CsVSi2O6 (Pmn21)

The starting structure is that of CsB2TaO6 (Pmn21), with Ta replaced by V, and B replaced by Si.

Method
VASP relaxed the atoms and the lattice in PBE+U, with PBE PAW potentials (O, Si, V_pv, Cs_sv), a 520 eV cutoff, Gaussian smearing of 0.05 eV, U = 3.25 eV on V d and 3×5×3 k-points along the computed cell's own vectors. r2SCAN was run once at that geometry, with no U, from the same starting spins. The spins are collinear and spin–orbit coupling is left out, so no moment has an orbital part. An atom's moment is the part within a sphere round it, so the atoms' moments needn't add up to the cell's. In a test, such moments on V to Ni lay typically 0.2 to 0.4 μB from measured ordered moments. In a test, a search of spin orders like the one below ended with antiparallel spins for three in four known antiferromagnets, and with parallel ones for seven in eight ferromagnets.

Computing times, on virtual CPUs of a shared Intel Xeon server
Method | k-points | Work | Runs | Total CPU time
PBE+U (VASP) | 3×5×3 | 1 cell of 20 atoms, relaxed | 4 | 44 min
r2SCAN (VASP) | 3×5×3 | 1 cell of 20 atoms, fixed geometry | 1 | 23 min
A total includes any relaxation, mostly from another method's geometry, and further runs for band edges, spin states, other properties or references, whose cells and meshes can differ.

The atoms moved far, or the cell changed much in shape, as it relaxed. So its bonds may not be those of the starting structure. The PBE+U formation energy is against the pure elements, each relaxed by the same method but with no U on V. It includes the fitted corrections of Wang et al. (2021) that the Materials Project uses: −0.687 eV for each O and −1.700 eV for each V. In a test on known compounds, such values lay typically 0.05 eV per atom from measured enthalpies, and over 0.18 in one case of ten. It doesn't show whether the crystal is stable against other compounds.

Structure
The crystal is orthorhombic (Pmn21). Its 20-atom cell in extended XYZ format, in Å:
20
Lattice="7.6476 0 0 0 4.6658 0 0 0 8.9579" pbc="T T T"
O 1.387 1.387 3.403
O 2.437 3.278 7.882
O 5.211 3.278 7.882
O 6.26 1.387 3.403
O 6.155 0.258 0.962
O 5.316 4.407 5.441
O 2.331 4.407 5.441
O 1.493 0.258 0.962
O 0 2.776 0.36
O 3.824 1.89 4.839
O 0 4.568 7.71
O 3.824 0.098 3.231
Si 2.616 0.744 4.204
Si 1.208 3.922 8.683
Si 6.439 3.922 8.683
Si 5.032 0.744 4.204
V 0 1.205 1.924
V 3.824 3.461 6.403
Cs 0 2.266 5.862
Cs 3.824 2.399 1.383

Spin moments in μB, in the same order of atoms:
PBE+U: −0.01 −0.01 −0.01 −0.01 −0.01 −0.01 −0.01 −0.01 0.00 0.00 0.00 0.00 0.00 0.00 0.00 0.00 1.88 1.88 0.00 0.00
r2SCAN: −0.01 −0.01 −0.01 −0.01 0.00 0.00 0.00 0.00 0.00 0.00 0.00 0.00 0.01 0.01 0.01 0.01 1.84 1.84 0.00 0.00

Results
Net spin moment of the 20-atom cell: PBE+U gives 4.00 μB, r2SCAN gives 4.00 μB
Formation energy: PBE+U gives −2.705 eV/atom
Volume: PBE+U gives 15.98 Å³ per atom

In PBE+U the state given has parallel spins, and a gap at the computed k-points. Its spins started with sizes of 3 μB on V. The crystal was first relaxed from a start with parallel spins, and one other pattern of signs was then tried at that geometry. The first state is the one given. The other had antiparallel spins that cancel, and lay within 1 meV per atom of V of it, above or below. So small a difference leaves the true order open. The relaxation kept the symmetry of the atoms and their starting spins. Any distortions of under 0.02 Å were then averaged out.